Relaxed structures: ZrAuSn

In ZrAuSn, every Sn atom was replaced by Al, Sb or Pb. Each began in the structure of ZrAuSn, and the atoms and the lattice relaxed within its symmetry.

ZrAuSn (Pnma), relaxed in r2SCAN (VASP):
{"group": "Pnma", "cell": {"a": 6.746, "b": 4.526, "c": 8.154}, "sites": [["Au", "4c", 0.1887, 0.75, 0.5867], ["Sn", "4c", 0.2336, 0.25, 0.4113], ["Zr", "4c", 0.0048, 0.75, 0.2135]]}

ZrAuAl (Pnma), relaxed in PBEsol (GPAW):
{"group": "Pnma", "cell": {"a": 6.598, "b": 4.327, "c": 7.613}, "sites": [["Al", "4c", 0.1961, 0.25, 0.4158], ["Au", "4c", 0.2169, 0.75, 0.5885], ["Zr", "4c", 0.007, 0.25, 0.7887]]}

ZrAuPb (Pnma), relaxed in PBEsol (GPAW):
{"group": "Pnma", "cell": {"a": 6.487, "b": 4.717, "c": 8.292}, "sites": [["Au", "4c", 0.1872, 0.75, 0.5845], ["Pb", "4c", 0.2273, 0.75, 0.9182], ["Zr", "4c", 0.0094, 0.75, 0.244]]}

ZrAuPb (Pnma), held on the lattice of ZrAuSn, relaxed in r2SCAN (VASP):
{"group": "Pnma", "cell": {"a": 6.76, "b": 4.511, "c": 8.167}, "sites": [["Au", "4c", 0.165, 0.75, 0.5839], ["Pb", "4c", 0.2246, 0.75, 0.9165], ["Zr", "4c", 0.0149, 0.75, 0.2357]]}

ZrAuPb (Pnma), held on the lattice of ZrAuSn, relaxed in PBEsol (GPAW):
{"group": "Pnma", "cell": {"a": 6.61, "b": 4.535, "c": 8.069}, "sites": [["Au", "4c", 0.1767, 0.75, 0.5821], ["Pb", "4c", 0.2279, 0.75, 0.9153], ["Zr", "4c", 0.012, 0.75, 0.2359]]}
